Relaxed structures: Zr2TiSSe5

Hydrostatic pressure was applied to Zr2TiSSe5. The atoms and the lattice relaxed at each pressure.

Zr2TiSSe5 (Cm), relaxed in rVV10 (our DFT code):
{"group": "Cm", "cell": {"a": 13.823, "b": 3.729, "c": 8.85, "beta": 105.43}, "sites": [["S", "2a", 0.15, 0, 0.5317], ["Se", "2a", 0.0245, 0.5, 0.7929], ["Se", "2a", 0.198, 0, 0.1329], ["Se", "2a", 0.2978, 0.5, 0.8525], ["Se", "2a", 0.3678, 0.5, 0.4808], ["Se", "2a", 0.4674, 0, 0.2051], ["Ti", "2a", 0.3299, 0, 0.6648], ["Zr", "2a", 0.1686, 0.5, 0.3414], ["Zr", "2a", 0.496, 0.5, 0.9979]]}

Zr2TiSSe5 (Cm), relaxed in BEEF-vdW (VASP):
{"group": "Cm", "cell": {"a": 14.617, "b": 3.722, "c": 9.169, "beta": 109.32}, "sites": [["S", "2a", 0.3439, 0.5, 0.4758], ["Se", "2a", 0.0264, 0.5, 0.8009], ["Se", "2a", 0.1383, 0, 0.5131], ["Se", "2a", 0.1962, 0, 0.1547], ["Se", "2a", 0.3086, 0.5, 0.8613], ["Se", "2a", 0.4821, 0, 0.1991], ["Ti", "2a", 0.1693, 0.5, 0.335], ["Zr", "2a", 0.0042, 0, 0.0008], ["Zr", "2a", 0.331, 0, 0.6592]]}

Zr2TiSSe5 (Cm), relaxed in HSE06+D3(BJ) (our DFT code):
{"group": "Cm", "cell": {"a": 13.336, "b": 3.633, "c": 8.573, "beta": 104.81}, "sites": [["S", "2a", 0.1479, 0, 0.5353], ["Se", "2a", 0.0264, 0.5, 0.7899], ["Se", "2a", 0.2001, 0, 0.1313], ["Se", "2a", 0.2958, 0.5, 0.8537], ["Se", "2a", 0.3697, 0.5, 0.4797], ["Se", "2a", 0.4651, 0, 0.2065], ["Ti", "2a", 0.3305, 0, 0.6651], ["Zr", "2a", 0.1683, 0.5, 0.341], ["Zr", "2a", 0.4963, 0.5, 0.9976]]}

Zr2TiSSe5 (Cm), at 0.5 GPa, relaxed in r2SCAN+D3(BJ) (our DFT code):
{"group": "Cm", "cell": {"a": 13.65, "b": 3.682, "c": 8.741, "beta": 105.44}, "sites": [["S", "2a", 0.1501, 0, 0.5321], ["Se", "2a", 0.0239, 0.5, 0.7932], ["Se", "2a", 0.1974, 0, 0.1333], ["Se", "2a", 0.2983, 0.5, 0.8513], ["Se", "2a", 0.3672, 0.5, 0.4814], ["Se", "2a", 0.4677, 0, 0.2043], ["Ti", "2a", 0.3306, 0, 0.665], ["Zr", "2a", 0.1687, 0.5, 0.3412], ["Zr", "2a", 0.4961, 0.5, 0.9981]]}

Zr2TiSSe5 (Cm), at 0.5 GPa, relaxed in rVV10 (our DFT code):
{"group": "Cm", "cell": {"a": 13.719, "b": 3.718, "c": 8.8, "beta": 105.11}, "sites": [["S", "2a", 0.1491, 0, 0.5328], ["Se", "2a", 0.0255, 0.5, 0.7918], ["Se", "2a", 0.1989, 0, 0.1322], ["Se", "2a", 0.297, 0.5, 0.8534], ["Se", "2a", 0.3685, 0.5, 0.4799], ["Se", "2a", 0.4665, 0, 0.2057], ["Ti", "2a", 0.3299, 0, 0.6648], ["Zr", "2a", 0.1684, 0.5, 0.3416], ["Zr", "2a", 0.4962, 0.5, 0.9977]]}

Zr2TiSSe5 (Cm), at 0.5 GPa, relaxed in BEEF-vdW (VASP):
{"group": "Cm", "cell": {"a": 14.235, "b": 3.709, "c": 8.994, "beta": 107.74}, "sites": [["S", "2a", 0.1537, 0, 0.527], ["Se", "2a", 0.0206, 0.5, 0.7979], ["Se", "2a", 0.1942, 0, 0.1354], ["Se", "2a", 0.3011, 0.5, 0.8485], ["Se", "2a", 0.3644, 0.5, 0.484], ["Se", "2a", 0.4709, 0, 0.2025], ["Ti", "2a", 0.3305, 0, 0.6649], ["Zr", "2a", 0.1691, 0.5, 0.3406], ["Zr", "2a", 0.4955, 0.5, 0.9992]]}

Zr2TiSSe5 (Cm), at 0.5 GPa, relaxed in HSE06+D3(BJ) (our DFT code):
{"group": "Cm", "cell": {"a": 13.266, "b": 3.624, "c": 8.539, "beta": 104.62}, "sites": [["S", "2a", 0.1473, 0, 0.536], ["Se", "2a", 0.027, 0.5, 0.7891], ["Se", "2a", 0.2008, 0, 0.1309], ["Se", "2a", 0.2952, 0.5, 0.8543], ["Se", "2a", 0.3702, 0.5, 0.4792], ["Se", "2a", 0.4645, 0, 0.2068], ["Ti", "2a", 0.3304, 0, 0.6651], ["Zr", "2a", 0.1681, 0.5, 0.3411], ["Zr", "2a", 0.4964, 0.5, 0.9974]]}

Zr2TiSSe5 (Cm), at 0.5 GPa, relaxed in LDA (CP2K):
{"group": "Cm", "cell": {"a": 13.286, "b": 3.593, "c": 8.521, "beta": 105.22}, "sites": [["S", "2a", 0.147, 0, 0.5357], ["Se", "2a", 0.0275, 0.5, 0.7895], ["Se", "2a", 0.2007, 0, 0.1301], ["Se", "2a", 0.2949, 0.5, 0.8545], ["Se", "2a", 0.3704, 0.5, 0.4783], ["Se", "2a", 0.4645, 0, 0.2078], ["Ti", "2a", 0.3303, 0, 0.6648], ["Zr", "2a", 0.1687, 0.5, 0.3418], ["Zr", "2a", 0.496, 0.5, 0.9976]]}

Zr2TiSSe5 (Cm), at 1 GPa, relaxed in rVV10 (our DFT code):
{"group": "Cm", "cell": {"a": 13.629, "b": 3.709, "c": 8.757, "beta": 104.84}, "sites": [["S", "2a", 0.1482, 0, 0.5338], ["Se", "2a", 0.0263, 0.5, 0.7908], ["Se", "2a", 0.1996, 0, 0.1317], ["Se", "2a", 0.2964, 0.5, 0.8541], ["Se", "2a", 0.3692, 0.5, 0.4792], ["Se", "2a", 0.4657, 0, 0.2062], ["Ti", "2a", 0.33, 0, 0.6648], ["Zr", "2a", 0.1683, 0.5, 0.3418], ["Zr", "2a", 0.4963, 0.5, 0.9975]]}

Zr2TiSSe5 (Cm), at 1 GPa, relaxed in BEEF-vdW (VASP):
{"group": "Cm", "cell": {"a": 13.994, "b": 3.698, "c": 8.887, "beta": 106.82}, "sites": [["S", "2a", 0.1519, 0, 0.5292], ["Se", "2a", 0.0226, 0.5, 0.7956], ["Se", "2a", 0.1961, 0, 0.1338], ["Se", "2a", 0.2994, 0.5, 0.8505], ["Se", "2a", 0.366, 0.5, 0.4823], ["Se", "2a", 0.469, 0, 0.204], ["Ti", "2a", 0.3304, 0, 0.6649], ["Zr", "2a", 0.1688, 0.5, 0.3409], ["Zr", "2a", 0.4958, 0.5, 0.9988]]}

Zr2TiSSe5 (Cm), at 1 GPa, relaxed in HSE06+D3(BJ) (our DFT code):
{"group": "Cm", "cell": {"a": 13.204, "b": 3.616, "c": 8.506, "beta": 104.45}, "sites": [["S", "2a", 0.1468, 0, 0.5367], ["Se", "2a", 0.0276, 0.5, 0.7884], ["Se", "2a", 0.2013, 0, 0.1304], ["Se", "2a", 0.2948, 0.5, 0.8549], ["Se", "2a", 0.3707, 0.5, 0.4788], ["Se", "2a", 0.464, 0, 0.2073], ["Ti", "2a", 0.3304, 0, 0.6651], ["Zr", "2a", 0.1681, 0.5, 0.3411], ["Zr", "2a", 0.4964, 0.5, 0.9973]]}

Zr2TiSSe5 (Cm), at 2 GPa, relaxed in rVV10 (our DFT code):
{"group": "Cm", "cell": {"a": 13.481, "b": 3.69, "c": 8.683, "beta": 104.44}, "sites": [["S", "2a", 0.1468, 0, 0.5355], ["Se", "2a", 0.0277, 0.5, 0.7891], ["Se", "2a", 0.2008, 0, 0.1308], ["Se", "2a", 0.2953, 0.5, 0.8553], ["Se", "2a", 0.3703, 0.5, 0.478], ["Se", "2a", 0.4644, 0, 0.2071], ["Ti", "2a", 0.3301, 0, 0.6648], ["Zr", "2a", 0.1681, 0.5, 0.3422], ["Zr", "2a", 0.4965, 0.5, 0.9972]]}

Zr2TiSSe5 (Cm), at 2 GPa, relaxed in BEEF-vdW (VASP):
{"group": "Cm", "cell": {"a": 13.707, "b": 3.676, "c": 8.757, "beta": 105.81}, "sites": [["S", "2a", 0.1493, 0, 0.5323], ["Se", "2a", 0.0252, 0.5, 0.7923], ["Se", "2a", 0.1985, 0, 0.1324], ["Se", "2a", 0.2975, 0.5, 0.8529], ["Se", "2a", 0.368, 0.5, 0.4801], ["Se", "2a", 0.4667, 0, 0.2054], ["Ti", "2a", 0.3304, 0, 0.665], ["Zr", "2a", 0.1683, 0.5, 0.3415], ["Zr", "2a", 0.4962, 0.5, 0.9981]]}

Zr2TiSSe5 (Cm), at 2 GPa, relaxed in r2SCAN+D3(BJ)-ATM (our DFT code):
{"group": "Cm", "cell": {"a": 13.435, "b": 3.661, "c": 8.639, "beta": 104.74}, "sites": [["S", "2a", 0.1482, 0, 0.5343], ["Se", "2a", 0.0258, 0.5, 0.7909], ["Se", "2a", 0.1992, 0, 0.132], ["Se", "2a", 0.2967, 0.5, 0.8531], ["Se", "2a", 0.3689, 0.5, 0.4797], ["Se", "2a", 0.466, 0, 0.2057], ["Ti", "2a", 0.3306, 0, 0.665], ["Zr", "2a", 0.1684, 0.5, 0.3415], ["Zr", "2a", 0.4963, 0.5, 0.9977]]}

Zr2TiSSe5 (Cm), at 2 GPa, relaxed in HSE06+D3(BJ) (our DFT code):
{"group": "Cm", "cell": {"a": 13.084, "b": 3.601, "c": 8.442, "beta": 104.1}, "sites": [["S", "2a", 0.1457, 0, 0.538], ["Se", "2a", 0.0287, 0.5, 0.7871], ["Se", "2a", 0.2023, 0, 0.1296], ["Se", "2a", 0.2938, 0.5, 0.856], ["Se", "2a", 0.3717, 0.5, 0.4778], ["Se", "2a", 0.463, 0, 0.2082], ["Ti", "2a", 0.3304, 0, 0.6651], ["Zr", "2a", 0.1679, 0.5, 0.3412], ["Zr", "2a", 0.4965, 0.5, 0.997]]}
